CrIr5 (P4/mmm)

The starting structure is a calculated one from the Alexandria database (agm003197035).

r2SCAN: meta-GGA DFT (our DFT code), gave the structure
HSE06: hybrid DFT (our DFT code), at the r2SCAN geometry
PBEsol: plane-wave DFT (our DFT code), relaxed for itself
PET-OMat-S: machine-learned potential, relaxed for itself

Computing times, on virtual CPUs of a shared AMD EPYC server
Method | k-points | One run
r2SCAN (our DFT code) | 14×14×3 | 52 s on 1 CPU
r2SCAN (VASP) | 14×14×3 | not given
PBEsol (our DFT code) | 14×14×3 | 28 s on 1 CPU
r2SCAN+rVV10 (our DFT code) | 14×14×3 | 27 s on 1 CPU
HSE06 (our DFT code) | 13×13×3 | 42 s on 6 CPUs
HISS (our DFT code) | 13×13×3 | 42 s on 6 CPUs
PET-OMat-S | n/a | under 1 s on 1 CPU
PBEsol+DMFT (w2dynamics) | 14×14×4 | not given
One run is the wall time to compute the 6-atom cell from scratch, at fixed geometry with those k-points, plus any analysis of its bands, orbitals and charges, which differs between methods. DMFT's k-points and times are for primitive cells, which can have fewer atoms, and one run covers its bands and all the iterations of its loop.

The properties listed below are for a state with no moment on Cr. HSE06 tends to make a metal's bands too wide and its moments too large, so a GGA is often nearer to measurement. The density of states is a broadened average over interpolated bands, and can be 20% or more from the value at the Fermi level itself.

data_CrIr5
_symmetry_space_group_name_H-M 'P4/mmm'
_symmetry_Int_Tables_number 123
_cell_length_a 2.7
_cell_length_b 2.7
_cell_length_c 11.331
_cell_angle_alpha 90
_cell_angle_beta 90
_cell_angle_gamma 90
loop_
_atom_site_label
_atom_site_fract_x
_atom_site_fract_y
_atom_site_fract_z
Cr1 0 0 0
Ir1 0.5 0.5 0.5
Ir2 0 0 0.3315
Ir3 0.5 0.5 0.1551

Property | Method and value
Formation energy (eV/atom) | r2SCAN gives −0.019, PBEsol gives −0.066, PET-OMat-S gives −0.071
Volume per atom (Å³) | r2SCAN gives 13.76, PBEsol gives 13.61, PET-OMat-S gives 14.08
Bulk modulus (GPa) | PBEsol gives 369, PET-OMat-S gives 313
Density of states at E_F (states/eV per atom) | r2SCAN gives 0.88, HSE06 gives 0.63, PBEsol gives 0.91
Shear modulus (GPa) | PBEsol gives 225, PET-OMat-S gives 196
Debye temperature from elasticity (K) | PBEsol gives 458, PET-OMat-S gives 429

It has no band gap in r2SCAN, and the states at the Fermi level are mainly Ir d and Cr d. It has none in HSE06 or HISS either. Dynamical mean-field theory (PBEsol+DMFT in w2dynamics; U = 4.5 eV and J = 0.7 eV on Cr d) describes the paramagnet at 600 K. Such results depend on U and J. The paramagnet is a Fermi liquid. It has a mass enhancement of 1.1 and no large unscreened d moment.

At 0 K, PBEsol finds no imaginary vibration at the zone centre.